Relaxed structures: FeNiB2

Films of FeNiB2 with (010) faces were cut to different thicknesses. Each has the bulk's composition, and bare surfaces. Indices refer to the conventional cell of the ordered crystal (Pmc21). The in-plane lattice was held at the bulk's, and all atoms relaxed.

The (010) surface of FeNiB2 (Pmc21), 7.8 Å film, spin-polarized, relaxed in PBEsol (VASP):
16
Lattice="5.1788 0 0 0 3.0393 0 0 0 19.8267" pbc="T T F"
Ni 4.16 0 6.601
B 2.801 1.52 6.592
B 2.22 0 7.062
Fe 0.924 1.52 7.458
B 5.001 0 8.472
Fe 3.616 1.52 8.487
Ni 1.732 0 9.368
B 0.26 1.52 9.416
B 2.849 1.52 10.411
Ni 4.321 0 10.459
Fe 1.027 1.52 11.34
B 2.412 0 11.355
Fe 3.513 1.52 12.369
B 4.809 0 12.765
Ni 1.571 0 13.226
B 0.212 1.52 13.235

The (010) surface of FeNiB2 (Pmc21), 11.7 Å film, spin-polarized, relaxed in PBEsol (VASP):
24
Lattice="5.1788 0 0 0 3.0393 0 0 0 23.7283" pbc="T T F"
Ni 4.15 0 6.591
B 2.788 1.52 6.582
B 2.207 0 7.043
Fe 0.916 1.52 7.459
B 4.987 0 8.451
Fe 3.588 1.52 8.48
Ni 1.71 0 9.388
B 0.241 1.52 9.414
Ni 4.304 0 10.418
B 2.781 1.52 10.409
B 2.442 0 11.37
Fe 0.959 1.52 11.39
Fe 3.548 1.52 12.338
B 5.032 0 12.358
Ni 1.715 0 13.31
B 0.192 1.52 13.319
Ni 4.299 0 14.34
B 2.831 1.52 14.315
Fe 0.998 1.52 15.249
B 2.398 0 15.277
Fe 3.505 1.52 16.269
B 4.796 0 16.685
Ni 1.56 0 17.137
B 0.198 1.52 17.146
